Magnetic moments of DyFe6Ni6B6 (C2/m)

The starting structure is that of YNi12B6 (R-3m), with Y replaced by Dy, and the Ni on one of its sites replaced by Fe.

VASP relaxed the atoms and the lattice in PBE, with PBE PAW potentials (B, Fe_pv, Ni_pv, Dy_3), a 520 eV cutoff, Gaussian smearing of 0.1 eV and 5×5×5 k-points along the computed cell's own vectors. The spins are collinear and spin–orbit coupling is left out, so no moment has an orbital part. An atom's moment is the part within a sphere round it, so the atoms' moments needn't add up to the cell's. In a test, such moments on V to Ni lay typically 0.2 to 0.4 μB from measured ordered moments. In a test, a search of spin orders like the one below ended with antiparallel spins for three in four known antiferromagnets, and with parallel ones for seven in eight ferromagnets.

Computing times, on virtual CPUs of a shared server
Method | k-points | Work | Runs | Total CPU time
PBE (VASP) | 5×5×5 | 1 cell of 19 atoms, relaxed | 8 | 7.4 h
A total includes any relaxation, mostly from another method's geometry, and further runs for band edges, spin states, other properties or references, whose cells and meshes can differ.

The relaxed crystal lies within 0.1 Å of the higher symmetry R-3m. In a test of crystals so near a higher symmetry, about one in twenty had stopped over 1 meV per atom short of its minimum. The 4f electrons of Dy are frozen in the core, as in Dy³⁺, so no computed moment includes theirs. By Hund's rules the free ion has 10 μB, from spin and orbit together, and a crystal's field can lower that. The PBE formation energy is against the pure elements, each relaxed by the same method, and has no fitted corrections. In a test on known compounds, such values lay typically 0.05 eV per atom from measured enthalpies, and over 0.18 in one case of ten. It doesn't show whether the crystal is stable against other compounds.

The crystal is monoclinic (C2/m). Its 19-atom cell in JSON:
{"lattice_angstrom": [[4.7316, 2.7279, 2.4806], [-4.7316, 2.7279, 2.4806], [0.0, -5.4441, 2.4676]], "species": ["B", "B", "B", "B", "B", "B", "Fe", "Fe", "Fe", "Fe", "Fe", "Fe", "Ni", "Ni", "Ni", "Ni", "Ni", "Ni", "Dy"], "fractional": [[0.3219, 0.7609, 0.7618], [0.7623, 0.7623, 0.3252], [0.7609, 0.3219, 0.7618], [0.6781, 0.2391, 0.2382], [0.2377, 0.2377, 0.6748], [0.2391, 0.6781, 0.2382], [0.8119, 0.5435, 0.5457], [0.5393, 0.5393, 0.805], [0.5435, 0.8119, 0.5457], [0.1881, 0.4565, 0.4543], [0.4607, 0.4607, 0.195], [0.4565, 0.1881, 0.4543], [0.872, 0.128, 0.5], [0.1296, 0.4974, 0.8734], [0.5026, 0.8704, 0.1266], [0.8704, 0.5026, 0.1266], [0.4974, 0.1296, 0.8734], [0.128, 0.872, 0.5], [0.0, 0.0, 0.0]]}

Spin moments in μB, without the 4f electrons of Dy, in the same order of atoms:
PBE: 0.00 0.00 0.00 0.00 0.00 0.00 1.49 0.00 −1.49 1.49 0.00 −1.49 0.00 0.03 −0.03 0.03 −0.03 0.00 0.00

Property | Method and value
Net spin moment of the 19-atom cell, without the 4f electrons of Dy | PBE gives 0.00 μB
Formation energy | PBE gives −0.313 eV/atom
Volume | PBE gives 10.08 Å³ per atom

In PBE the state given has antiparallel spins that cancel, and no gap or one of under 0.1 eV. Its spins started with sizes of 3 μB on Fe. The crystal was first relaxed from a start with parallel spins, and two other patterns of signs were then tried at that geometry. The lower lay 12 meV per atom of Fe below the first state, so it was relaxed in its turn and is the one given. The first had parallel spins, with a net moment of 6.55 μB for this cell. An order that wasn't tried may lie lower. The relaxation kept the symmetry of the atoms and their starting spins. Any distortions of under 0.02 Å were then averaged out. The crystal started in the space group R-3m and ended in C2/m. That change may belong to this one state at 0 K, and need not be seen in a sample.